Computed properties of CdZn4SeTe4 (Cm)

The starting structure is that of ZnTe (F-43m), with 1/5 of the Te replaced by Se and 1/5 of the Zn replaced by Cd in one ordered arrangement.

We optimised the atoms and lattice with plane-wave r2SCAN in VASP, keeping the symmetry. We then ran the hybrid HSE06@PBE (GPAW) on the result. For comparison we relaxed it with PBEsol (VASP) and the machine-learned potential SevenNet-l3i5.

Computing times, on virtual CPUs of a shared Intel Xeon server
Method | k-points | One run
r2SCAN (VASP) | 6×6×6 | not given
r2SCAN (GPAW) | 6×6×6 | 8.4 min on 8 CPUs
PBEsol (VASP) | 6×6×6 | not given
GLLB-SC (GPAW) | 6×6×6 | 3 min on 4 CPUs
HSE06@PBE (GPAW) | 4×4×4 | 8.1 min on 8 CPUs
SevenNet-l3i5 | n/a | under 1 s on 1 CPU
One run is the wall time to compute the 10-atom cell from scratch, at fixed geometry with those k-points, plus any analysis of its bands, orbitals and charges, which differs between methods.

To within 0.02 Å, the relaxed crystal has the higher symmetry R3m. In a test of crystals so near a higher symmetry, about one in twenty had stopped over 1 meV per atom short of its minimum. Spin-orbit coupling is left out of the properties listed below, though the crystal holds Te.

Band gap (eV): r2SCAN gives 0.81, HSE06@PBE gives 1.08, PBEsol gives 0.33
Formation energy (eV/atom): r2SCAN gives −0.584, PBEsol gives −0.414, SevenNet-l3i5 gives −0.498
Volume per atom (Å³): r2SCAN gives 28.63, PBEsol gives 28.00, SevenNet-l3i5 gives 29.63
Bulk modulus (GPa): SevenNet-l3i5 gives 43
Harmonic-mean electron mass (m_e): r2SCAN gives 0.129, PBEsol gives 0.078
Harmonic-mean hole mass (m_e): r2SCAN gives 0.31, PBEsol gives 0.20

In r2SCAN the gap is direct; the valence edge is mainly Te p.

At 0 K, SevenNet-l3i5 finds no imaginary vibration in a supercell of 40 atoms.

The crystal is monoclinic (Cm). Its primitive cell in fractional coordinates:
a, b, c = 4.319, 4.32, 17.893 Å; α, β, γ = 90°, 83.1°, 59.99°
Zn 0.614 0.693 0.0833
Zn 0.9928 0.5036 0.5084
Zn 0.1941 0.9029 0.707
Zn 0.3962 0.3019 0.9062
Se 0.7041 0.6479 0.9447
Cd 0.8049 0.0976 0.292
Te 0.9135 0.0432 0.1335
Te 0.093 0.4535 0.3598
Te 0.2931 0.8535 0.5581
Te 0.4943 0.2529 0.757

Cd has 4 Te at 2.77 to 2.81 Å.